Relaxed structures: K3NaP2O6F2

One point defect at a time was put into K3NaP2O6F2: Na-on-K antisite (6-fold site); F interstitial. The perfect cell has 42 atoms. Its lattice was held, and the atoms relaxed.

K3NaP2O6F2 (P-3m1), relaxed in r2SCAN:
{"group": "P-3m1", "cell": {"a": 5.731, "c": 7.352}, "sites": [["F", "2d", "1/3", "2/3", 0.023], ["K", "1a", 0, 0, 0], ["K", "2d", "1/3", "2/3", 0.6684], ["Na", "1b", 0, 0, 0.5], ["O", "6i", 0.1857, 0.3713, 0.2938], ["P", "2d", "1/3", "2/3", 0.2446]]}

A neutral Na-on-K antisite (6-fold site) in K3NaP2O6F2 (P-3m1), 42-atom cell, relaxed in r2SCAN:
{"group": "R-3", "cell": {"a": 9.926, "c": 22.055}, "sites": [["F", "18f", 0.0159, 0.6497, 0.9924], ["K", "6c", 0, 0, 0.3318], ["K", "18f", 0.001, 0.6631, 0.7762], ["Na", "3a", 0, 0, 0], ["Na", "3b", 0, 0, 0.5], ["Na", "6c", 0, 0, 0.1597], ["O", "18f", 0.0009, 0.8197, 0.9142], ["O", "18f", 0.0049, 0.8132, 0.5685], ["O", "18f", 0.008, 0.1933, 0.7718], ["P", "18f", 0.0006, 0.3366, 0.4136]]}

A neutral Na-on-K antisite (6-fold site) in K3NaP2O6F2 (P-3m1), 42-atom cell, relaxed in PBEsol:
{"group": "R-3", "cell": {"a": 9.945, "c": 22.106}, "sites": [["F", "18f", 0.016, 0.6997, 0.3256], ["K", "6c", 0, 0, 0.3322], ["K", "18f", 0.0019, 0.6629, 0.7759], ["Na", "3a", 0, 0, 0], ["Na", "3b", 0, 0, 0.5], ["Na", "6c", 0, 0, 0.16], ["O", "18f", 0.0004, 0.8204, 0.914], ["O", "18f", 0.0051, 0.8139, 0.5686], ["O", "18f", 0.0086, 0.1935, 0.7723], ["P", "18f", 0.0003, 0.3365, 0.4139]]}

A neutral F interstitial in K3NaP2O6F2 (P-3m1), 42-atom cell, spin-polarized, relaxed in r2SCAN:
43
Lattice="2.8653 -4.9628 -7.3517 -5.7305 0 -7.3517 2.8653 4.9628 -7.3517" pbc="T T T"
Na -0.03 -0.052 -18.415
O -1.708 -1.021 -17.274
O -0.108 1.796 -16.925
O 1.478 -0.964 -16.781
F -2.272 -1.411 -14.957
F -0.412 3.117 -14.846
K 0.012 -0.017 -14.456
F 0.083 -3.269 -14.393
O 2.152 1.397 -14.334
P 3.097 1.859 -13.267
P -3.014 1.599 -12.863
P -0.089 -3.418 -12.78
O -1.387 -4.164 -12.615
O 3.973 0.848 -12.562
O -2.94 3.072 -12.559
O -1.779 0.828 -12.453
O -0.131 -1.991 -12.284
K -2.854 -1.676 -12.223
K 2.664 -1.494 -12.236
K 0.004 3.018 -12.227
F 1.271 0.699 -11.95
Na -0.192 -0.161 -10.727
K 2.698 1.562 -9.978
K -2.951 1.596 -9.716
O -4.223 -0.965 -9.58
K -0.046 -3.345 -9.509
O -0.17 1.784 -9.409
O 1.152 3.955 -9.446
O 2.856 -3.161 -9.277
O -1.722 -0.988 -9.223
O 1.597 -0.959 -9.232
P -3.024 -1.742 -9.088
P 2.926 -1.66 -9.11
P -0.128 3.252 -9.066
F -0.103 3.253 -7.444
K 2.806 4.811 -7.328
K -0.085 0.065 -7.228
F 2.699 1.526 -7.132
F 1.349 -2.377 -6.864
O -0.174 -1.927 -5.053
O 1.428 0.93 -5.098
O -1.719 0.787 -5.017
Na -0.117 -0.027 -3.585

A neutral F interstitial in K3NaP2O6F2 (P-3m1), 42-atom cell, spin-polarized, relaxed in PBEsol:
43
Lattice="2.8707 -4.9723 -7.3688 -5.7415 0 -7.3688 2.8707 4.9723 -7.3688" pbc="T T T"
Na -0.031 -0.053 -18.457
O -1.724 -1.046 -17.35
O -0.111 1.803 -16.973
O 1.47 -0.963 -16.808
F -2.267 -1.4 -15.008
F -0.406 3.126 -14.879
K 0.026 -0.007 -14.471
F 0.079 -3.277 -14.432
O 2.153 1.402 -14.372
P 3.089 1.861 -13.282
P -3.013 1.601 -12.894
P -0.09 -3.426 -12.812
O -1.4 -4.166 -12.642
O 3.985 0.846 -12.588
O -2.93 3.084 -12.597
O -1.776 0.82 -12.475
O -0.122 -1.989 -12.315
K -2.855 -1.684 -12.255
K 2.675 -1.478 -12.274
K 0.011 3.016 -12.254
F 1.289 0.708 -11.988
Na -0.183 -0.162 -10.76
K 2.702 1.56 -10.013
K -2.962 1.6 -9.737
O -4.231 -0.95 -9.6
K -0.05 -3.355 -9.506
O 1.154 3.963 -9.465
O -0.178 1.78 -9.438
O 2.85 -3.186 -9.283
O 1.587 -0.966 -9.261
O -1.714 -0.983 -9.248
P -3.026 -1.737 -9.113
P 2.923 -1.674 -9.142
P -0.133 3.255 -9.084
F -0.104 3.244 -7.455
K 2.809 4.831 -7.337
K -0.078 0.053 -7.245
F 2.715 1.518 -7.152
F 1.345 -2.356 -6.859
O 1.428 0.937 -5.11
O -0.194 -1.931 -5.043
O -1.723 0.776 -5.034
Na -0.119 -0.025 -3.594
